Relaxed structures: C4H12Sb10S8

In C4H12Sb10S8 at 2 GPa, every Sb atom was replaced by As or Bi. Each began in the structure of C4H12Sb10S8, and the atoms and the lattice relaxed at 2 GPa within its symmetry.

C4H12Sb10S8 (P-1), at 2 GPa, relaxed in r2SCAN+D3(BJ) (our DFT code):
{"group": "P-1", "cell": {"a": 6.946, "b": 9.376, "c": 10.112, "alpha": 96.01, "beta": 91.0, "gamma": 109.0}, "sites": [["C", "2i", 0.3304, 0.5425, 0.9336], ["C", "2i", 0.4912, 0.931, 0.9913], ["H", "2i", 0.0066, 0.789, 0.6648], ["H", "2i", 0.1409, 0.0421, 0.1968], ["H", "2i", 0.1432, 0.0425, 0.4413], ["H", "2i", 0.1893, 0.6901, 0.5607], ["H", "2i", 0.3905, 0.827, 0.3824], ["H", "2i", 0.4335, 0.637, 0.525], ["S", "2i", 0.0042, 0.7731, 0.9699], ["S", "2i", 0.126, 0.2576, 0.6683], ["S", "2i", 0.2396, 0.592, 0.4726], ["S", "2i", 0.4789, 0.0412, 0.6519], ["Sb", "2i", 0.0229, 0.3902, 0.854], ["Sb", "2i", 0.2198, 0.1738, 0.3331], ["Sb", "2i", 0.311, 0.7443, 0.8585], ["Sb", "2i", 0.3128, 0.1496, 0.8252], ["Sb", "2i", 0.4181, 0.5386, 0.1451]]}

C4H12Sb10S8 (P-1), at 2 GPa, relaxed in rVV10 (our DFT code):
{"group": "P-1", "cell": {"a": 6.997, "b": 9.512, "c": 10.181, "alpha": 95.57, "beta": 90.5, "gamma": 109.34}, "sites": [["C", "2i", 0.3321, 0.5442, 0.933], ["C", "2i", 0.4875, 0.9317, 0.987], ["H", "2i", 0.0056, 0.7833, 0.6617], ["H", "2i", 0.1251, 0.0351, 0.4397], ["H", "2i", 0.1386, 0.0485, 0.1966], ["H", "2i", 0.1813, 0.6913, 0.5577], ["H", "2i", 0.3813, 0.8302, 0.3807], ["H", "2i", 0.4313, 0.6436, 0.5248], ["S", "2i", 0.0001, 0.2275, 0.0317], ["S", "2i", 0.1316, 0.2609, 0.6641], ["S", "2i", 0.2364, 0.5925, 0.4737], ["S", "2i", 0.4785, 0.0389, 0.6483], ["Sb", "2i", 0.0223, 0.3902, 0.852], ["Sb", "2i", 0.2185, 0.1736, 0.3374], ["Sb", "2i", 0.3079, 0.1474, 0.8235], ["Sb", "2i", 0.3125, 0.7448, 0.8538], ["Sb", "2i", 0.4157, 0.5378, 0.1469]]}

C4H12As10S8 (P-1), at 2 GPa, relaxed in r2SCAN+D3(BJ) (our DFT code):
{"group": "P-1", "cell": {"a": 6.565, "b": 8.754, "c": 9.97, "alpha": 99.53, "beta": 93.54, "gamma": 106.9}, "sites": [["As", "2i", 0.0251, 0.3928, 0.8684], ["As", "2i", 0.2151, 0.1841, 0.3186], ["As", "2i", 0.2922, 0.7336, 0.8755], ["As", "2i", 0.3213, 0.1721, 0.8117], ["As", "2i", 0.4332, 0.5418, 0.1372], ["C", "2i", 0.3302, 0.54, 0.9418], ["C", "2i", 0.4768, 0.925, 0.9866], ["H", "2i", 0.0011, 0.2171, 0.3191], ["H", "2i", 0.1346, 0.0364, 0.205], ["H", "2i", 0.1707, 0.085, 0.4302], ["H", "2i", 0.2013, 0.6806, 0.5766], ["H", "2i", 0.4086, 0.8177, 0.3903], ["H", "2i", 0.4538, 0.6223, 0.5324], ["S", "2i", 0.0029, 0.7754, 0.9812], ["S", "2i", 0.1021, 0.261, 0.6785], ["S", "2i", 0.2532, 0.5896, 0.4696], ["S", "2i", 0.4746, 0.0481, 0.6552]]}

C4H12As10S8 (P-1), at 2 GPa, relaxed in rVV10 (our DFT code):
{"group": "P-1", "cell": {"a": 6.626, "b": 8.85, "c": 10.024, "alpha": 99.18, "beta": 93.24, "gamma": 107.03}, "sites": [["As", "2i", 0.0236, 0.3918, 0.8652], ["As", "2i", 0.2141, 0.1845, 0.3204], ["As", "2i", 0.2951, 0.7347, 0.8715], ["As", "2i", 0.3199, 0.1677, 0.8122], ["As", "2i", 0.4302, 0.5423, 0.1385], ["C", "2i", 0.331, 0.5402, 0.9399], ["C", "2i", 0.4777, 0.9254, 0.986], ["H", "2i", 0.0002, 0.2205, 0.3234], ["H", "2i", 0.1287, 0.0383, 0.2052], ["H", "2i", 0.166, 0.0825, 0.4319], ["H", "2i", 0.2012, 0.6805, 0.5767], ["H", "2i", 0.4009, 0.8223, 0.3879], ["H", "2i", 0.4532, 0.6231, 0.5284], ["S", "2i", 0.0006, 0.7755, 0.9789], ["S", "2i", 0.1028, 0.2583, 0.6745], ["S", "2i", 0.2505, 0.5885, 0.4693], ["S", "2i", 0.4755, 0.0428, 0.6531]]}

C4H12As10S8 (P-1), at 2 GPa, relaxed in HSE06+D3 (VASP):
{"group": "P-1", "cell": {"a": 6.557, "b": 8.777, "c": 10.173, "alpha": 100.45, "beta": 93.15, "gamma": 106.22}, "sites": [["As", "2i", 0.0292, 0.3951, 0.8735], ["As", "2i", 0.2113, 0.1834, 0.3158], ["As", "2i", 0.2875, 0.7313, 0.88], ["As", "2i", 0.3252, 0.1762, 0.8107], ["As", "2i", 0.4324, 0.541, 0.135], ["C", "2i", 0.331, 0.5406, 0.9448], ["C", "2i", 0.4707, 0.9256, 0.9856], ["H", "2i", 0.0002, 0.7778, 0.6886], ["H", "2i", 0.1325, 0.0356, 0.2032], ["H", "2i", 0.1559, 0.087, 0.425], ["H", "2i", 0.1969, 0.6781, 0.5775], ["H", "2i", 0.4053, 0.8161, 0.389], ["H", "2i", 0.4537, 0.6256, 0.5326], ["S", "2i", 0.0005, 0.7745, 0.9845], ["S", "2i", 0.1061, 0.2647, 0.685], ["S", "2i", 0.2529, 0.588, 0.4729], ["S", "2i", 0.4791, 0.0524, 0.6546]]}
